Relaxed structures: Y3O

One point defect at a time was put into Y3O: Y interstitial; N interstitial; C interstitial. The perfect cell has 24 atoms. Its lattice was held, and the atoms relaxed.

Y3O (P6322), relaxed in r2SCAN+D3(BJ):
{"group": "P6_322", "cell": {"a": 6.161, "c": 5.604}, "sites": [["O", "2c", "1/3", "2/3", 0.25], ["Y", "6g", 0, 0.3519, 0]]}

A neutral Y interstitial in Y3O (P6322), 24-atom cell, relaxed in r2SCAN:
{"group": "R3", "cell": {"a": 10.726, "c": 16.908}, "sites": [["O", "9b", 0.0041, 0.6551, 0.0909], ["O", "9b", 0.0148, 0.3372, 0.5953], ["Y", "3a", 0, 0, 0.168], ["Y", "9b", 0.0956, 0.551, 0.6842], ["Y", "9b", 0.0989, 0.5509, 0.3393], ["Y", "9b", 0.0996, 0.5455, 0.0053], ["Y", "9b", 0.1874, 0.8081, 0.8455], ["Y", "9b", 0.2148, 0.7849, 0.1772], ["Y", "9b", 0.2159, 0.4338, 0.5066]]}

A neutral Y interstitial in Y3O (P6322), 24-atom cell, relaxed in PBEsol:
{"group": "R3", "cell": {"a": 10.555, "c": 16.665}, "sites": [["O", "9b", 0.0049, 0.6558, 0.0904], ["O", "9b", 0.0139, 0.3368, 0.5956], ["Y", "3a", 0, 0, 0.169], ["Y", "9b", 0.0973, 0.5518, 0.6843], ["Y", "9b", 0.1007, 0.5528, 0.3393], ["Y", "9b", 0.1014, 0.5452, 0.005], ["Y", "9b", 0.1861, 0.8073, 0.8456], ["Y", "9b", 0.2154, 0.4316, 0.1771], ["Y", "9b", 0.2157, 0.4345, 0.5065]]}

A neutral Y interstitial in Y3O (P6322), 24-atom cell, relaxed in r2SCAN+D3(BJ):
{"group": "R3", "cell": {"a": 10.67, "c": 16.813}, "sites": [["O", "9b", 0.0043, 0.6551, 0.0908], ["O", "9b", 0.0143, 0.3369, 0.5955], ["Y", "3a", 0, 0, 0.1667], ["Y", "9b", 0.0955, 0.5507, 0.684], ["Y", "9b", 0.0995, 0.5514, 0.3396], ["Y", "9b", 0.1004, 0.5459, 0.0053], ["Y", "9b", 0.1873, 0.8077, 0.8455], ["Y", "9b", 0.2153, 0.7847, 0.1772], ["Y", "9b", 0.216, 0.4343, 0.5068]]}

A neutral N interstitial in Y3O (P6322), 24-atom cell, relaxed in r2SCAN:
{"group": "R32", "cell": {"a": 10.726, "c": 16.908}, "sites": [["N", "3b", 0, 0, 0.5], ["O", "3a", 0, 0, 0], ["O", "6c", 0, 0, 0.3284], ["O", "9e", 0, 0.671, 0.5], ["Y", "18f", 0.0971, 0.8881, 0.5818], ["Y", "18f", 0.0973, 0.8804, 0.9159], ["Y", "18f", 0.0994, 0.8835, 0.2502]]}

A neutral N interstitial in Y3O (P6322), 24-atom cell, relaxed in PBEsol:
{"group": "R32", "cell": {"a": 10.555, "c": 16.665}, "sites": [["N", "3b", 0, 0, 0.5], ["O", "3a", 0, 0, 0], ["O", "6c", 0, 0, 0.3277], ["O", "9e", 0, 0.6715, 0.5], ["Y", "18f", 0.0983, 0.8883, 0.5824], ["Y", "18f", 0.0986, 0.8815, 0.9158], ["Y", "18f", 0.1008, 0.8838, 0.2493]]}

A neutral N interstitial in Y3O (P6322), 24-atom cell, relaxed in r2SCAN+D3(BJ):
{"group": "R32", "cell": {"a": 10.67, "c": 16.813}, "sites": [["N", "3b", 0, 0, 0.5], ["O", "3a", 0, 0, 0], ["O", "6c", 0, 0, 0.3282], ["O", "9e", 0, 0.6712, 0.5], ["Y", "18f", 0.0976, 0.8881, 0.5822], ["Y", "18f", 0.0978, 0.8807, 0.9159], ["Y", "18f", 0.1, 0.8837, 0.25]]}

A neutral C interstitial in Y3O (P6322), 24-atom cell, relaxed in r2SCAN:
{"group": "R32", "cell": {"a": 10.726, "c": 16.908}, "sites": [["C", "3a", 0, 0, 0], ["O", "9d", 0, 0.33, 0], ["O", "9e", 0, 0.6619, 0.5], ["Y", "18f", 0.0944, 0.5483, 0.0848], ["Y", "18f", 0.0994, 0.5481, 0.4135], ["Y", "18f", 0.1089, 0.5566, 0.748]]}

A neutral C interstitial in Y3O (P6322), 24-atom cell, relaxed in PBEsol:
{"group": "R32", "cell": {"a": 10.555, "c": 16.665}, "sites": [["C", "3a", 0, 0, 0], ["O", "9d", 0, 0.3312, 0], ["O", "9e", 0, 0.6647, 0.5], ["Y", "18f", 0.0964, 0.5491, 0.0842], ["Y", "18f", 0.0999, 0.549, 0.4142], ["Y", "18f", 0.1089, 0.5558, 0.7481]]}

A neutral C interstitial in Y3O (P6322), 24-atom cell, relaxed in r2SCAN+D3(BJ):
{"group": "R32", "cell": {"a": 10.67, "c": 16.813}, "sites": [["C", "3a", 0, 0, 0], ["O", "9d", 0, 0.3301, 0], ["O", "9e", 0, 0.662, 0.5], ["Y", "18f", 0.0951, 0.5485, 0.0847], ["Y", "18f", 0.0998, 0.5484, 0.4135], ["Y", "18f", 0.1086, 0.5565, 0.7482]]}
